Sc3ZnIn3Si2 (P-62m)

This crystal was modelled from Sc3CuIn3Si2 (P-62m) by replacing Cu by Zn.

r2SCAN: meta-GGA DFT, gave the structure
HSE06: hybrid DFT, relaxed for itself
PBEsol: plane-wave DFT, relaxed for itself

Computing times, on virtual CPUs of a shared AMD EPYC server
Method | k-points | One run
r2SCAN | 5×5×8 | 47 s on 1 CPU
PBEsol | 5×5×8 | 22 s on 1 CPU
r2SCAN+D3(BJ)-ATM+SOC | 5×5×8 | 2.3 min on 6 CPUs
HSE06 | 5×5×8 | 42 s on 6 CPUs
One run is the wall time to compute the 9-atom cell from scratch, at fixed geometry with those k-points, plus any analysis of its bands, orbitals and charges, which differs between methods.

The resistivity is only the part that phonons cause in a perfect, ordered crystal, by the Boltzmann equation with harmonic phonons and no thermal expansion. In tests, half of 74 compounds measured 1.1 to 2 times r2SCAN's value, or 1.2 to 2.1 times PBEsol's, in part from their defects. A quarter measured more, carbides often several times as much, and a few about a third less than was computed. The mean over directions is the inverse of the mean conductivity, and is near a polycrystal's value. HSE06 tends to make a metal's bands too wide and its moments too large, so a GGA is often nearer to measurement. The density of states is a broadened average over interpolated bands, and can be 20% or more from the value at the Fermi level itself.

data_Sc3ZnIn3Si2
_symmetry_space_group_name_H-M 'P-62m'
_symmetry_Int_Tables_number 189
_cell_length_a 7.162
_cell_length_b 7.162
_cell_length_c 3.983
_cell_angle_alpha 90
_cell_angle_beta 90
_cell_angle_gamma 120
loop_
_atom_site_label
_atom_site_fract_x
_atom_site_fract_y
_atom_site_fract_z
Si1 0.3333 0.6667 0.5
Sc1 0 0.6022 0
Zn1 0 0 0
In1 0 0.2605 0.5

Formation energy (eV/atom): r2SCAN gives −0.428, HSE06 gives −0.400, PBEsol gives −0.424
Volume per atom (Å³): r2SCAN gives 19.66, HSE06 gives 19.72, PBEsol gives 19.16
Resistivity from phonons at 300 K (mean over directions), in μΩ cm: r2SCAN gives 59.4, PBEsol gives 54.9
Bulk modulus (GPa): PBEsol gives 86
Density of states at E_F (states/eV per atom): r2SCAN gives 0.53, HSE06 gives 0.41, PBEsol gives 0.58

It has no band gap in r2SCAN, and the states at the Fermi level are mainly Sc d. It has none in HSE06 either.

At 0 K, r2SCAN finds no imaginary vibration in a supercell of 108 atoms.